Relaxed structures: Mo2SSe2Te

In Mo2SSe2Te, every Mo atom was replaced by Sn or Re. Each began in the structure of Mo2SSe2Te, and the atoms and the lattice relaxed within its symmetry.

Sn2SSe2Te (P3m1), unstable to distortion according to a learned potential, relaxed in PBE+D3(BJ):
{"group": "P3m1", "cell": {"a": 3.824, "c": 12.248}, "sites": [["S", "1a", 0, 0, 0.3856], ["Se", "1c", "2/3", "1/3", 0.6116], ["Se", "1c", "2/3", "1/3", 0.9163], ["Sn", "1a", 0, 0, 0.7436], ["Sn", "1c", "2/3", "1/3", 0.2675], ["Te", "1a", 0, 0, 0.0754]]}

Sn2SSe2Te (P3m1), held on the lattice of Mo2SSe2Te, relaxed in PBE+D3(BJ):
{"group": "P3m1", "cell": {"a": 3.298, "c": 12.794}, "sites": [["S", "1a", 0, 0, 0.4112], ["Se", "1c", "2/3", "1/3", 0.592], ["Se", "1c", "2/3", "1/3", 0.9008], ["Sn", "1a", 0, 0, 0.7402], ["Sn", "1c", "2/3", "1/3", 0.2809], ["Te", "1a", 0, 0, 0.0748]]}
